Relaxed structures: BeHgS2

Films of BeHgS2 with (110) faces were cut to different thicknesses. Each has the bulk's composition, and bare surfaces. Indices refer to the conventional cell of the ordered crystal (I-42d). The in-plane lattice was held at the bulk's, and all atoms relaxed.

The (110) surface of BeHgS2 (I-42d), 3.8 Å film, relaxed in HSE06 (VASP):
8
Lattice="6.4205 0.0028 0 -1.7725 6.171 0 0 0 15.4413" pbc="T T F"
S 3.395 1.932 6.36
S -0.495 5.535 6.892
Be 3.125 0.179 7.322
Hg 5.319 3.159 7.27
Be 6.335 0.181 8.12
Hg 2.109 3.158 8.172
S 2.715 5.536 8.549
S 0.185 1.931 9.082

The (110) surface of BeHgS2 (I-42d), 3.8 Å film, relaxed in PBEsol (VASP):
8
Lattice="6.3912 -0.0061 0 -1.7731 6.1403 0 0 0 15.4413" pbc="T T F"
S 3.393 1.915 6.343
S -0.514 5.508 6.867
Be 3.098 0.175 7.334
Hg 5.301 3.133 7.315
Be 6.294 0.172 8.107
Hg 2.105 3.136 8.127
S 2.681 5.505 8.574
S 0.197 1.918 9.098

The (110) surface of BeHgS2 (I-42d), 3.8 Å film, relaxed in r2SCAN (VASP):
8
Lattice="6.4265 0.0181 0 -1.7595 6.181 0 0 0 15.4413" pbc="T T F"
S 3.398 1.941 6.346
S -0.474 5.547 6.892
Be 3.137 0.187 7.317
Hg 5.319 3.182 7.264
Be 6.35 0.196 8.124
Hg 2.106 3.173 8.177
S 2.739 5.556 8.55
S 0.185 1.932 9.096

The (110) surface of BeHgS2 (I-42d), 5.8 Å film, relaxed in HSE06 (VASP):
12
Lattice="6.4205 0.0028 0 -1.7725 6.171 0 0 0 17.3611" pbc="T T F"
S 3.32 2.009 6.416
Hg 5.275 3.351 6.894
S -0.516 5.685 6.911
Be 3.179 0.163 7.189
S 2.741 5.493 8.427
Hg 2.43 3.007 8.681
Be -1.651 6.08 8.681
S 0.127 2.021 8.934
Be 5.37 3.073 10.173
S -0.958 5.098 10.45
Hg 2.886 0.178 10.467
S 3.635 2.428 10.945

The (110) surface of BeHgS2 (I-42d), 5.8 Å film, relaxed in PBEsol (VASP):
12
Lattice="6.3912 -0.0061 0 -1.7731 6.1403 0 0 0 17.3611" pbc="T T F"
S 3.294 2.001 6.412
S -0.544 5.667 6.902
Hg 5.26 3.312 6.969
Be 3.146 0.161 7.205
S 2.721 5.45 8.426
Hg 2.459 2.954 8.681
Be -1.65 6.048 8.681
S 0.133 2.013 8.935
Be 5.333 3.067 10.156
Hg 2.89 0.164 10.392
S -0.978 5.09 10.459
S 3.606 2.416 10.949

The (110) surface of BeHgS2 (I-42d), 5.8 Å film, relaxed in r2SCAN (VASP):
12
Lattice="6.4265 0.0181 0 -1.7595 6.181 0 0 0 17.3611" pbc="T T F"
S 3.323 2.017 6.4
Hg 5.267 3.378 6.885
S -0.494 5.693 6.903
Be 3.19 0.167 7.178
S 2.767 5.513 8.416
Hg 2.427 3.029 8.681
Be -1.63 6.084 8.681
S 0.134 2.016 8.945
Be 5.388 3.087 10.183
Hg 2.877 0.203 10.476
S -0.941 5.099 10.458
S 3.647 2.448 10.961

The (110) surface of BeHgS2 (I-42d), 7.7 Å film, relaxed in HSE06 (VASP):
16
Lattice="6.4205 0.0028 0 -1.7725 6.171 0 0 0 19.2809" pbc="T T F"
S 3.319 1.977 6.372
S -0.563 5.683 6.879
Hg 5.265 3.323 6.987
Be 3.118 0.172 7.241
Hg 2.302 2.969 8.491
S 2.694 5.491 8.479
Be -1.672 6.121 8.62
S 0.031 2.043 8.953
S -0.855 5.129 10.328
Be -0.785 3.036 10.661
S 3.581 2.406 10.801
Hg 1.416 6.055 10.79
Be 2.232 3.257 12.04
Hg 6.152 0.237 12.294
S 0.323 2.597 12.401
S 2.433 5.063 12.909

The (110) surface of BeHgS2 (I-42d), 7.7 Å film, relaxed in PBEsol (VASP):
16
Lattice="6.3912 -0.0061 0 -1.7731 6.1403 0 0 0 19.2809" pbc="T T F"
S 3.295 1.97 6.372
S -0.585 5.668 6.87
Hg 5.237 3.3 7.05
Be 3.088 0.176 7.27
Hg 2.321 2.924 8.51
S 2.674 5.453 8.492
Be -1.673 6.09 8.617
S 0.034 2.031 8.967
S -0.852 5.101 10.314
Be -0.787 3.02 10.663
S 3.561 2.383 10.789
Hg 1.434 5.994 10.771
Be 2.201 3.246 12.011
Hg 6.123 0.229 12.231
S 0.301 2.598 12.411
S 2.409 5.04 12.909

The (110) surface of BeHgS2 (I-42d), 7.7 Å film, relaxed in r2SCAN (VASP):
16
Lattice="6.4265 0.0181 0 -1.7595 6.181 0 0 0 19.2809" pbc="T T F"
S 3.326 1.988 6.354
S -0.543 5.693 6.862
Hg 5.268 3.346 6.983
Be 3.125 0.179 7.228
Hg 2.299 2.993 8.479
S 2.714 5.514 8.472
Be -1.652 6.127 8.61
S 0.039 2.037 8.959
S -0.841 5.127 10.322
Be -0.772 3.036 10.671
S 3.593 2.423 10.809
Hg 1.419 6.084 10.802
Be 2.245 3.27 12.053
Hg 6.148 0.256 12.298
S 0.336 2.603 12.419
S 2.446 5.079 12.927
